Relaxed structures: InB2N3

In InB2N3, every B atom was replaced by P or Ga. Each began in the structure of InB2N3, and the atoms and the lattice relaxed within its symmetry.

InP2N3 (P6/mmm), unstable to distortion according to a learned potential, relaxed in rev-vdW-DF2 (VASP):
{"group": "P6/mmm", "cell": {"a": 5.585, "c": 2.919}, "sites": [["In", "1b", 0, 0, 0.5], ["N", "3g", 0, 0.5, 0.5], ["P", "2d", "1/3", "2/3", 0.5]]}
